Relaxed structures: AuSn3

One point defect at a time was put into AuSn3: Sn vacancy (14-fold site); Sn-on-Au antisite. The perfect cell has 32 atoms. Its lattice was held, and the atoms relaxed.

AuSn3 (C2), relaxed in PBEsol:
{"group": "C2", "cell": {"a": 12.923, "b": 11.618, "c": 5.658, "beta": 115.97}, "sites": [["Au", "2a", 0, 0.2937, 0], ["Au", "2a", 0, 0.7072, 0], ["Au", "4c", 0.2065, 0.5002, 0.7079], ["Sn", "2b", 0, 0.3603, 0.5], ["Sn", "2b", 0, 0.6403, 0.5], ["Sn", "4c", 0.0974, 0.097, 0.3662], ["Sn", "4c", 0.0978, 0.9023, 0.8288], ["Sn", "4c", 0.14, 0.5003, 0.1412], ["Sn", "4c", 0.2029, 0.2038, 0.988], ["Sn", "4c", 0.2044, 0.7956, 0.4179]]}

A neutral Sn vacancy (14-fold site) in AuSn3 (C2), 32-atom cell, relaxed in PBEsol:
31
Lattice="-5.809 -5.809 -2.8291 5.809 -5.809 -2.8291 0 0 11.3163" pbc="T T T"
Sn -1.032 -10.559 -4.183
Sn -3.431 -8.18 -3.979
Sn 0.05 -7.443 -2.756
Au -2.358 -5.817 -2.782
Au 2.412 -5.736 -2.721
Sn 3.315 -8.238 -1.624
Sn -2.133 -9.434 -1.323
Sn -4.631 -6.943 -1.282
Au -0.118 -8.079 0.077
Sn 1.554 -5.767 0.055
Sn -1.737 -5.671 0.073
Au -0.003 -3.338 0.095
Sn 2.171 -9.406 0.987
Sn -3.472 -8.076 1.495
Sn -1.139 -10.473 1.55
Sn 0.046 -7.458 2.872
Au -2.345 -5.876 2.899
Au 2.389 -5.781 2.859
Sn -0.016 -4.181 2.871
Sn -1.125 -1.138 4.06
Sn -4.7 -6.912 4.316
Sn -2.373 -9.227 4.417
Au -0.017 -8.22 5.717
Sn -1.608 -5.813 5.704
Sn 1.678 -5.848 5.691
Au 0.064 -3.438 5.677
Sn -2.472 -2.498 6.543
Sn 2.475 -9.132 6.723
Sn 4.699 -6.905 7.044
Sn -4.685 -4.719 6.991
Sn -0.006 -4.134 8.509

A neutral Sn-on-Au antisite in AuSn3 (C2), 32-atom cell, relaxed in PBEsol:
32
Lattice="-5.809 -5.809 -2.8291 5.809 -5.809 -2.8291 0 0 11.3163" pbc="T T T"
Au -2.394 -5.844 -2.816
Sn 0.014 -7.412 -2.722
Sn -3.254 -3.506 -1.482
Sn 4.522 -4.849 -1.205
Au 0.015 -8.26 -0.026
Sn -1.592 -5.827 0.038
Sn 1.616 -5.803 0.014
Au 0.025 -3.394 -0.027
Sn -4.65 -4.686 1.306
Sn -2.27 -2.308 1.267
Sn 4.682 -6.877 1.394
Sn 1.11 -1.111 1.475
Sn 3.418 -3.445 1.636
Sn -0.015 -7.453 2.713
Au -2.402 -5.84 2.848
Au 2.38 -5.826 2.84
Sn -0.016 -4.195 2.817
Sn -3.379 -3.391 3.99
Sn 3.39 -8.192 4.104
Sn -4.716 -6.835 4.324
Sn 4.628 -4.636 4.388
Sn 2.271 -2.312 4.355
Sn -1.646 -5.687 5.644
Sn 1.635 -5.678 5.609
Sn 0.02 -8.334 5.685
Au -0.024 -3.334 5.717
Sn -4.542 -4.822 6.853
Sn 3.252 -3.408 7.199
Sn -3.403 -8.201 7.263
Au 2.419 -5.859 8.394
Sn 0.014 -4.211 8.507
Sn -1.108 -1.117 9.747
